Relaxed structures: Mn

One point defect at a time was put into pure Mn: Mn vacancy (11-fold site); H interstitial; B interstitial. The perfect cell has 24 atoms. Its lattice was held, and the atoms relaxed.

Mn (Cmcm), relaxed in PBEsol:
{"group": "Cmcm", "cell": {"a": 2.439, "b": 9.103, "c": 7.47}, "sites": [["Mn", "4c", 0, 0.0186, 0.75], ["Mn", "4c", 0, 0.2475, 0.25], ["Mn", "8f", 0, 0.3746, 0.5168]]}

A neutral Mn vacancy (11-fold site) in Mn (Cmcm), 24-atom cell, spin-polarized, relaxed in PBEsol:
{"group": "Amm2", "cell": {"a": 7.47, "b": 7.317, "c": 9.103}, "sites": [["Mn", "2a", 0, 0, 0.3148], ["Mn", "2a", 0, 0, 0.5828], ["Mn", "2b", 0.5, 0, 0.3264], ["Mn", "4c", 0.2739, 0, 0.7067], ["Mn", "4c", 0.2906, 0, 0.9851], ["Mn", "4d", 0, 0.1587, 0.8228], ["Mn", "4d", 0, 0.1593, 0.0778], ["Mn", "4e", 0.5, 0.1687, 0.8355], ["Mn", "4e", 0.5, 0.2, 0.5752], ["Mn", "8f", 0.233, 0.1627, 0.4602], ["Mn", "8f", 0.2529, 0.1707, 0.2108]]}

A neutral Mn vacancy (11-fold site) in Mn (Cmcm), 24-atom cell, spin-polarized, relaxed in r2SCAN (doubtful):
{"group": "Amm2", "cell": {"a": 7.469, "b": 7.33, "c": 9.168}, "sites": [["Mn", "2a", 0, 0, 0.3189], ["Mn", "2a", 0, 0, 0.5744], ["Mn", "2b", 0.5, 0, 0.3184], ["Mn", "4c", 0.2618, 0, 0.7108], ["Mn", "4c", 0.2994, 0, 0.9927], ["Mn", "4d", 0, 0.1621, 0.8264], ["Mn", "4d", 0, 0.1656, 0.0745], ["Mn", "4e", 0.5, 0.1717, 0.8397], ["Mn", "4e", 0.5, 0.1821, 0.5779], ["Mn", "8f", 0.2385, 0.1658, 0.4572], ["Mn", "8f", 0.2508, 0.174, 0.2073]]}

A neutral H interstitial in Mn (Cmcm), 24-atom cell, relaxed in PBEsol:
{"group": "Amm2", "cell": {"a": 7.47, "b": 7.317, "c": 9.103}, "sites": [["H", "2a", 0, 0, 0.948], ["Mn", "2a", 0, 0, 0.3169], ["Mn", "2a", 0, 0, 0.5799], ["Mn", "2b", 0.5, 0, 0.0857], ["Mn", "2b", 0.5, 0, 0.352], ["Mn", "4c", 0.2394, 0, 0.9602], ["Mn", "4c", 0.2671, 0, 0.7068], ["Mn", "4d", 0, 0.1707, 0.8102], ["Mn", "4d", 0, 0.1711, 0.0845], ["Mn", "4e", 0.5, 0.1673, 0.5854], ["Mn", "4e", 0.5, 0.1674, 0.851], ["Mn", "8f", 0.234, 0.1668, 0.4591], ["Mn", "8f", 0.2672, 0.167, 0.2081]]}

A neutral H interstitial in Mn (Cmcm), 24-atom cell, relaxed in r2SCAN:
{"group": "Amm2", "cell": {"a": 7.469, "b": 7.33, "c": 9.168}, "sites": [["H", "2a", 0, 0, 0.948], ["Mn", "2a", 0, 0, 0.3176], ["Mn", "2a", 0, 0, 0.5791], ["Mn", "2b", 0.5, 0, 0.086], ["Mn", "2b", 0.5, 0, 0.3521], ["Mn", "4c", 0.2407, 0, 0.9594], ["Mn", "4c", 0.266, 0, 0.7072], ["Mn", "4d", 0, 0.1707, 0.8099], ["Mn", "4d", 0, 0.1713, 0.0841], ["Mn", "4e", 0.5, 0.1674, 0.586], ["Mn", "4e", 0.5, 0.1675, 0.8507], ["Mn", "8f", 0.2351, 0.167, 0.4586], ["Mn", "8f", 0.266, 0.1668, 0.209]]}

A neutral B interstitial in Mn (Cmcm), 24-atom cell, relaxed in PBEsol:
25
Lattice="-3.6583 4.5515 0 3.6583 4.5515 0 0 0 -7.4702" pbc="T T T"
Mn 0.049 3.366 -7.267
Mn -2.407 3.336 -7.244
Mn 2.505 3.336 -7.244
Mn -1.158 4.793 -5.651
Mn 1.255 4.793 -5.651
Mn 0.049 0.191 -5.594
Mn -1.171 2.274 -5.586
Mn 1.269 2.274 -5.586
Mn 0.049 6.883 -5.331
Mn -2.127 3.661 -3.927
Mn 2.224 3.661 -3.927
Mn 0.049 3.156 -3.729
Mn 0.049 5.269 -3.531
Mn -2.292 5.777 -3.531
Mn 2.39 5.777 -3.531
B 0.049 7.195 -3.256
Mn 0.049 8.895 -1.934
Mn -1.215 6.794 -1.787
Mn 1.313 6.794 -1.787
Mn 0.049 2.198 -1.749
Mn -1.173 4.343 -1.684
Mn 1.27 4.343 -1.684
Mn -2.406 5.613 -0.106
Mn 2.504 5.613 -0.106
Mn 0.049 5.705 -0.085

A neutral B interstitial in Mn (Cmcm), 24-atom cell, relaxed in r2SCAN:
25
Lattice="-3.6652 4.5839 0 3.6652 4.5839 0 0 0 -7.4695" pbc="T T T"
Mn 0.049 3.369 -7.286
Mn -2.421 3.354 -7.237
Mn 2.519 3.354 -7.237
Mn 0.049 0.205 -5.588
Mn -1.171 2.297 -5.588
Mn 1.269 2.297 -5.588
Mn -1.156 4.835 -5.649
Mn 1.254 4.835 -5.649
Mn 0.049 6.927 -5.31
Mn -2.148 3.697 -3.947
Mn 2.246 3.697 -3.947
Mn 0.049 3.2 -3.72
Mn 0.049 5.314 -3.52
Mn -2.278 5.825 -3.54
Mn 2.376 5.825 -3.54
B 0.049 7.248 -3.232
Mn 0.049 8.962 -1.946
Mn 0.049 2.206 -1.753
Mn -1.225 6.848 -1.773
Mn 1.322 6.848 -1.773
Mn -1.176 4.38 -1.68
Mn 1.274 4.38 -1.68
Mn -2.407 5.622 -0.111
Mn 2.505 5.622 -0.111
Mn 0.049 5.717 -0.096
